Relaxed structures: Ac2ZnMnO6

One point defect at a time was put into Ac2ZnMnO6: O vacancy (site 1 of 2); Mn-on-Ac antisite; F interstitial. The perfect cell has 30 atoms. Its lattice was held, and the atoms relaxed.

Ac2ZnMnO6 (C2/m), spin-polarized, relaxed in r2SCAN:
{"group": "C2/m", "cell": {"a": 9.658, "b": 5.57, "c": 5.615, "beta": 125.43}, "sites": [["Ac", "4i", 0.2499, 0, 0.749], ["Mn", "2d", 0, 0.5, 0.5], ["O", "4i", 0.24, 0.5, 0.7807], ["O", "8j", 0.0211, 0.2595, 0.2821], ["Zn", "2a", 0, 0, 0]]}

Ac2ZnMnO6 (C2/m), spin-polarized, relaxed in PBEsol:
{"group": "C2/m", "cell": {"a": 9.593, "b": 5.53, "c": 5.588, "beta": 125.48}, "sites": [["Ac", "4i", 0.2498, 0, 0.7485], ["Mn", "2d", 0, 0.5, 0.5], ["O", "4i", 0.2401, 0.5, 0.7859], ["O", "8j", 0.024, 0.2592, 0.2852], ["Zn", "2a", 0, 0, 0]]}

A neutral O vacancy (site 1 of 2) in Ac2ZnMnO6 (C2/m), 30-atom cell, spin-polarized, relaxed in r2SCAN:
29
Lattice="-3.2648 0 4.568 6.3934 0 4.5882 4.8291 8.355 0.0101" pbc="T T T"
Zn 0.05 0 0.049
Ac 1.599 2.884 1.159
O 4.086 4.202 1.315
O 4.2 6.888 1.339
Mn 3.23 5.573 2.321
O 2.204 1.351 3.207
O 7.033 7.004 3.217
O 2.246 4.267 3.303
O 2.356 6.937 3.316
Ac -0.028 0 3.442
Ac 4.803 2.717 3.434
O -0.24 2.867 3.583
O 4.589 5.488 3.593
O 4.676 0 3.681
Zn 1.549 2.772 4.56
Zn 6.378 5.583 4.57
O 3.358 2.712 5.582
O 8.188 5.643 5.592
Ac 3.168 0 5.734
Ac 3.164 5.471 5.737
O 0.766 1.327 5.788
O 5.595 7.028 5.798
O 5.764 1.467 5.917
O 5.65 4.153 5.893
Mn -0.139 0 6.803
Mn 4.794 2.782 6.899
O 3.92 1.418 7.894
O 3.81 4.088 7.881
Ac 6.368 5.638 8.012

A neutral O vacancy (site 1 of 2) in Ac2ZnMnO6 (C2/m), 30-atom cell, spin-polarized, relaxed in PBEsol:
29
Lattice="-3.2478 0 4.5468 6.3456 0 4.5564 4.7967 8.2945 0.0048" pbc="T T T"
Zn 0.068 0 0.058
Ac 1.587 2.873 1.154
O 4.066 4.165 1.32
O 4.183 6.841 1.331
Mn 3.207 5.537 2.307
O 2.177 1.341 3.169
O 6.973 6.953 3.174
O 2.209 4.244 3.277
O 2.321 6.896 3.281
Ac -0.031 0 3.421
Ac 4.769 2.694 3.409
O -0.251 2.84 3.587
O 4.546 5.454 3.592
O 4.621 0 3.657
Zn 1.537 2.752 4.534
Zn 6.334 5.542 4.539
O 3.339 2.691 5.526
O 8.136 5.604 5.53
Ac 3.14 0 5.704
Ac 3.135 5.422 5.705
O 0.766 1.312 5.764
O 5.563 6.983 5.769
O 5.732 1.454 5.882
O 5.615 4.13 5.872
Mn -0.143 0 6.766
Mn 4.756 2.758 6.858
O 3.87 1.398 7.832
O 3.758 4.051 7.829
Ac 6.318 5.6 7.96

A neutral Mn-on-Ac antisite in Ac2ZnMnO6 (C2/m), 30-atom cell, spin-polarized, relaxed in r2SCAN:
30
Lattice="-3.2648 0 4.568 6.3934 0 4.5882 4.8291 8.355 0.0101" pbc="T T T"
Ac 1.617 2.748 1.104
O 4.178 4.348 1.226
O 4.262 7.071 1.618
Mn 3.178 0 2.283
Mn 3.225 5.59 2.347
Mn 0.495 0 2.648
O 1.929 1.227 3.225
O 2.299 4.141 3.174
O 6.758 7.128 3.235
Ac 4.812 2.875 3.433
O 2.153 6.788 3.378
O -0.277 2.96 3.631
O 4.552 5.395 3.641
O 4.473 0 3.723
Zn 1.523 2.702 4.57
Zn 6.353 5.653 4.58
O -1.429 0 5.529
O 3.414 2.641 5.531
O 8.243 5.714 5.541
Ac 3.181 5.607 5.683
Ac 3.147 0 5.824
O 5.742 4.007 5.804
O 0.835 1.401 6.05
O 5.664 6.954 6.06
O 5.826 1.284 6.196
Mn 4.789 2.765 6.926
O 3.863 4.214 7.752
O 3.718 1.567 7.956
Ac 6.376 5.48 8.011
Zn 3.176 0 9.078

A neutral Mn-on-Ac antisite in Ac2ZnMnO6 (C2/m), 30-atom cell, spin-polarized, relaxed in PBEsol:
30
Lattice="-3.2478 0 4.5468 6.3456 0 4.5564 4.7967 8.2945 0.0048" pbc="T T T"
Ac 1.602 2.719 1.097
O 4.159 4.318 1.215
O 4.233 7.021 1.611
Mn 3.161 0 2.274
Mn 3.198 5.548 2.329
Mn 0.496 0 2.626
O 2.272 4.103 3.143
O 1.907 1.218 3.2
O 6.704 7.077 3.205
Ac 4.774 2.862 3.409
O 2.125 6.734 3.352
O -0.285 2.94 3.619
O 4.512 5.354 3.624
O 4.432 0 3.713
Zn 1.513 2.684 4.548
Zn 6.31 5.611 4.553
O -1.419 0 5.488
O 3.391 2.62 5.487
O 8.188 5.674 5.492
Ac 3.151 5.575 5.649
Ac 3.119 0 5.799
O 5.708 3.977 5.766
O 0.834 1.394 6.027
O 5.631 6.901 6.032
O 5.782 1.273 6.162
Mn 4.747 2.746 6.88
O 3.821 4.192 7.695
O 3.674 1.56 7.904
Ac 6.323 5.433 7.961
Zn 3.133 0 9.026

A neutral F interstitial in Ac2ZnMnO6 (C2/m), 30-atom cell, spin-polarized, relaxed in r2SCAN:
31
Lattice="-3.2648 0 4.568 6.3934 0 4.5882 4.8291 8.355 0.0101" pbc="T T T"
Ac 1.628 2.842 1.127
O 4.057 6.987 1.203
O 4.125 4.257 1.302
Mn 3.16 5.623 2.24
Mn 3.212 0.113 2.284
O 2.015 4.399 2.999
O 2.303 6.995 3.248
O 2.404 1.501 3.294
Ac -0.056 0.075 3.439
Ac 4.917 2.78 3.356
O 7.134 7.178 3.385
O 4.681 0.118 3.475
O 4.61 5.723 3.486
O -0.188 2.901 3.551
Zn 1.532 2.881 4.509
Zn 6.382 0.063 4.581
Zn 6.342 5.583 4.556
F 3.313 3.795 4.753
O 8.186 5.671 5.471
O -1.513 0.068 5.663
O 0.801 1.361 5.725
Ac 7.979 8.241 5.66
O 5.693 4.1 5.816
Ac 3.117 5.859 5.804
O 5.743 1.485 5.927
O 5.593 7.036 5.87
O 3.333 2.266 6.132
Mn 4.857 2.828 6.894
O 3.879 4.225 7.785
Ac 6.335 5.647 7.961
O 4.055 1.493 8.097

A neutral F interstitial in Ac2ZnMnO6 (C2/m), 30-atom cell, spin-polarized, relaxed in PBEsol:
31
Lattice="-3.2478 0 4.5468 6.3456 0 4.5564 4.7967 8.2945 0.0048" pbc="T T T"
Ac 1.625 2.8 1.111
O 3.984 6.906 1.139
O 4.098 4.197 1.318
Mn 3.132 5.577 2.236
Mn 3.184 0.099 2.283
O 1.963 4.399 2.944
O 2.293 6.944 3.225
O 2.41 1.515 3.264
Ac 4.92 2.685 3.344
Ac -0.061 0.102 3.447
O 4.663 0.107 3.442
O 4.61 5.763 3.396
O 7.092 7.14 3.407
O -0.181 2.871 3.526
Zn 1.574 2.86 4.52
Zn 6.352 0.043 4.551
F 3.359 3.915 4.567
Zn 6.27 5.538 4.554
O 8.112 5.626 5.43
Ac 7.94 8.208 5.645
O -1.534 0.044 5.679
O 0.787 1.315 5.673
O 5.611 4.039 5.786
Ac 3.059 5.808 5.835
O 5.668 1.443 5.887
O 5.527 6.956 5.858
O 3.29 2.309 6.011
Mn 4.772 2.781 6.834
O 3.834 4.19 7.759
Ac 6.252 5.606 7.93
O 4.072 1.482 8.108
